Relaxed structures: BiFeO3

Shear strain was applied to BiFeO3 between [0001] and [11-20]. The strain is the decrease of the right angle between them, in hundredths of a radian. Only the atoms relaxed in the strained cells.

BiFeO3 (R3c), spin-polarized, relaxed in r2SCAN+rVV10:
{"group": "R3c", "cell": {"a": 5.559, "c": 13.735}, "sites": [["Bi", "6a", 0, 0, 0.0024], ["Fe", "6a", 0, 0, 0.2784], ["O", "18b", 0.0181, 0.4407, 0.0478]]}

BiFeO3 (R3c), +1.8% shear strain between [0001] and [11-20], spin-polarized, relaxed in HSE06:
10
Lattice="-4.6356 2.7476 1.6101 -4.6611 -0.0412 -3.2202 -4.6867 -2.83 1.6101" pbc="T T T"
O -7.704 -1.38 -2.071
Bi -9.308 -2.849 -1.621
O -5.34 1.089 -1.057
O -5.355 -1.552 -0.463
O -7.648 2.368 -0.085
Fe -10.893 -0.086 0.005
Bi -6.952 -0.04 0.01
Fe -3.901 -0.024 -0.005
O -5.36 0.288 1.519
O -7.694 -1.223 2.159

BiFeO3 (R3c), +1.8% shear strain between [0001] and [11-20], spin-polarized, relaxed in PBEsol:
10
Lattice="-4.5246 2.731 1.6004 -4.5496 -0.0409 -3.2008 -4.5745 -2.8129 1.6004" pbc="T T T"
O -7.495 -1.335 -2.008
O -5.19 1.061 -1.103
O -5.201 -1.573 -0.418
O -7.443 2.303 -0.078
Fe -10.611 -0.088 0.001
Bi -6.881 -0.05 0.006
Fe -3.787 -0.026 -0.001
Bi -0.057 0.012 -0.006
O -5.203 0.352 1.514
O -7.481 -1.189 2.091

BiFeO3 (R3c), +1.8% shear strain between [0001] and [11-20], spin-polarized, relaxed in r2SCAN:
10
Lattice="-4.5971 2.7476 1.6101 -4.6224 -0.0412 -3.2202 -4.6478 -2.83 1.6101" pbc="T T T"
O -7.63 -1.365 -2.048
O -5.284 1.079 -1.081
O -5.296 -1.566 -0.446
O -7.572 2.344 -0.081
Fe -10.795 -0.087 0.004
Bi -6.938 -0.042 0.009
Fe -3.861 -0.024 -0.003
O -5.304 0.316 1.519
Bi -4.652 -2.81 1.6
O -7.616 -1.212 2.136

BiFeO3 (R3c), +1.8% shear strain between [0001] and [11-20], spin-polarized, relaxed in r2SCAN+rVV10:
10
Lattice="-4.5516 2.7383 1.6046 -4.5767 -0.0411 -3.2093 -4.6018 -2.8204 1.6046" pbc="T T T"
O -7.545 -1.355 -2.031
O -5.224 1.069 -1.086
O -5.234 -1.564 -0.435
O -7.488 2.328 -0.082
Fe -10.687 -0.088 0.003
Bi -6.898 -0.044 0.008
Fe -3.822 -0.025 -0.002
O -5.241 0.326 1.513
Bi -4.635 -2.802 1.596
O -7.531 -1.201 2.121

BiFeO3 (R3c), +3.6% shear strain between [0001] and [11-20], spin-polarized, relaxed in HSE06:
10
Lattice="-4.61 2.7064 1.6101 -4.6611 -0.0824 -3.2202 -4.7122 -2.8712 1.6101" pbc="T T T"
O -7.725 -1.461 -2.071
O -5.332 1.031 -1.053
O -5.356 -1.615 -0.466
O -7.613 2.295 -0.08
Fe -10.891 -0.173 0.011
Bi -6.952 -0.077 0.016
Fe -3.899 -0.047 -0.008
O -5.367 0.229 1.517
Bi -4.673 -2.827 1.585
O -7.709 -1.301 2.158

BiFeO3 (R3c), +3.6% shear strain between [0001] and [11-20], spin-polarized, relaxed in PBEsol:
10
Lattice="-4.4997 2.69 1.6004 -4.5496 -0.0819 -3.2008 -4.5995 -2.8538 1.6004" pbc="T T T"
O -7.518 -1.414 -2.005
O -5.182 1.008 -1.098
O -5.206 -1.631 -0.425
O -7.414 2.236 -0.074
Fe -10.611 -0.177 0.003
Bi -6.881 -0.1 0.013
Fe -3.787 -0.052 -0.001
O -5.208 0.301 1.51
Bi -4.656 -2.829 1.588
O -7.488 -1.264 2.089

BiFeO3 (R3c), +3.6% shear strain between [0001] and [11-20], spin-polarized, relaxed in r2SCAN:
10
Lattice="-4.5717 2.7064 1.6101 -4.6224 -0.0824 -3.2202 -4.6731 -2.8712 1.6101" pbc="T T T"
O -7.652 -1.446 -2.047
O -5.276 1.023 -1.077
O -5.298 -1.628 -0.451
O -7.538 2.275 -0.075
Fe -10.794 -0.175 0.008
Bi -6.938 -0.083 0.015
Fe -3.86 -0.048 -0.005
O -5.311 0.257 1.516
Bi -4.677 -2.832 1.59
O -7.629 -1.289 2.137

BiFeO3 (R3c), +3.6% shear strain between [0001] and [11-20], spin-polarized, relaxed in r2SCAN+rVV10:
10
Lattice="-4.5265 2.6972 1.6046 -4.5767 -0.0821 -3.2093 -4.6269 -2.8614 1.6046" pbc="T T T"
O -7.57 -1.435 -2.027
O -5.216 1.014 -1.083
O -5.235 -1.623 -0.443
O -7.454 2.259 -0.075
Fe -10.686 -0.176 0.006
Bi -6.899 -0.088 0.014
Fe -3.821 -0.05 -0.003
O -5.249 0.271 1.508
Bi -4.66 -2.826 1.587
O -7.54 -1.278 2.121

BiFeO3 (R3c), +5.4% shear strain between [0001] and [11-20], spin-polarized, relaxed in HSE06:
10
Lattice="-4.5844 2.6652 1.6101 -4.6611 -0.1236 -3.2202 -4.7378 -2.9124 1.6101" pbc="T T T"
O -7.746 -1.54 -2.07
O -5.324 0.974 -1.049
O -5.357 -1.68 -0.47
O -7.577 2.223 -0.073
Fe -10.889 -0.26 0.017
Bi -6.954 -0.115 0.02
Fe -3.896 -0.07 -0.01
O -5.375 0.167 1.514
Bi -4.701 -2.845 1.57
O -7.724 -1.379 2.16

BiFeO3 (R3c), +5.4% shear strain between [0001] and [11-20], spin-polarized, relaxed in PBEsol:
10
Lattice="-4.4748 2.6491 1.6004 -4.5496 -0.1228 -3.2008 -4.6244 -2.8948 1.6004" pbc="T T T"
O -7.54 -1.492 -2.003
O -5.174 0.956 -1.093
O -5.211 -1.688 -0.433
O -7.386 2.171 -0.07
Fe -10.61 -0.267 0.006
Bi -6.88 -0.15 0.02
Fe -3.786 -0.077 -0.001
O -5.213 0.247 1.506
Bi -4.679 -2.858 1.583
O -7.495 -1.34 2.087

BiFeO3 (R3c), +5.4% shear strain between [0001] and [11-20], spin-polarized, relaxed in r2SCAN:
10
Lattice="-4.5464 2.6652 1.6101 -4.6224 -0.1236 -3.2202 -4.6984 -2.9124 1.6101" pbc="T T T"
O -7.675 -1.526 -2.047
O -5.269 0.968 -1.072
O -5.3 -1.689 -0.459
O -7.504 2.207 -0.069
Fe -10.792 -0.264 0.012
Bi -6.938 -0.125 0.02
Fe -3.858 -0.072 -0.006
O -5.319 0.196 1.512
Bi -4.703 -2.853 1.578
O -7.641 -1.367 2.139

BiFeO3 (R3c), +5.4% shear strain between [0001] and [11-20], spin-polarized, relaxed in r2SCAN+rVV10:
10
Lattice="-4.5014 2.6562 1.6046 -4.5767 -0.1232 -3.2093 -4.6519 -2.9025 1.6046" pbc="T T T"
O -7.595 -1.515 -2.026
O -5.208 0.96 -1.079
O -5.237 -1.682 -0.452
O -7.422 2.192 -0.069
Fe -10.684 -0.265 0.01
Bi -6.898 -0.132 0.019
Fe -3.819 -0.075 -0.003
O -5.257 0.213 1.504
Bi -4.685 -2.849 1.578
O -7.551 -1.355 2.123
